V2WMoSe8 (P-6m2)

This crystal was modelled from V2WMoS8 (P-6m2; itself made from MoS2 by substitution) by replacing S by Se.

The geometry is from rev-vdW-DF2 (VASP, 520 eV cutoff) under symmetry constraints. Single-point runs followed with LDA+U (GPAW; U = 3.25 eV on V 3d).

Computing times, on virtual CPUs of a shared server
Method | k-points | One run
rev-vdW-DF2 (VASP) | 11×11×1 | not given
LDA+U (GPAW) | 11×11×1 | 10 min on 4 CPUs
One run is the wall time to compute the 12-atom cell from scratch, at fixed geometry with those k-points, plus any analysis of its bands, orbitals and charges, which differs between methods.

The density of states is a broadened average over interpolated bands, and can be 20% or more from the value at the Fermi level itself. The spins were started parallel, and another order may lie lower.

data_V2WMoSe8
_symmetry_space_group_name_H-M 'P-6m2'
_symmetry_Int_Tables_number 187
_cell_length_a 3.311
_cell_length_b 3.311
_cell_length_c 25.665
_cell_angle_alpha 90
_cell_angle_beta 90
_cell_angle_gamma 120
loop_
_atom_site_label
_atom_site_fract_x
_atom_site_fract_y
_atom_site_fract_z
Se1 0 0 0.0652
Se2 0.6667 0.3333 0.1873
Se3 0.6667 0.3333 0.3117
Se4 0 0 0.4344
V1 0 0 0.2495
Mo1 0.6667 0.3333 0
W1 0.6667 0.3333 0.5

Property | rev-vdW-DF2 | LDA+U
Formation energy (eV/atom) | −0.667 | n/a
Spin moment per atom (μB) | 0.14 | 0.17
Volume per atom (Å³) | 20.30 | n/a
Density of states within 0.4 eV of E_F (states/eV per atom) | 0.31 | 0.16

It has no band gap in rev-vdW-DF2, and the states at the Fermi level are mainly V d.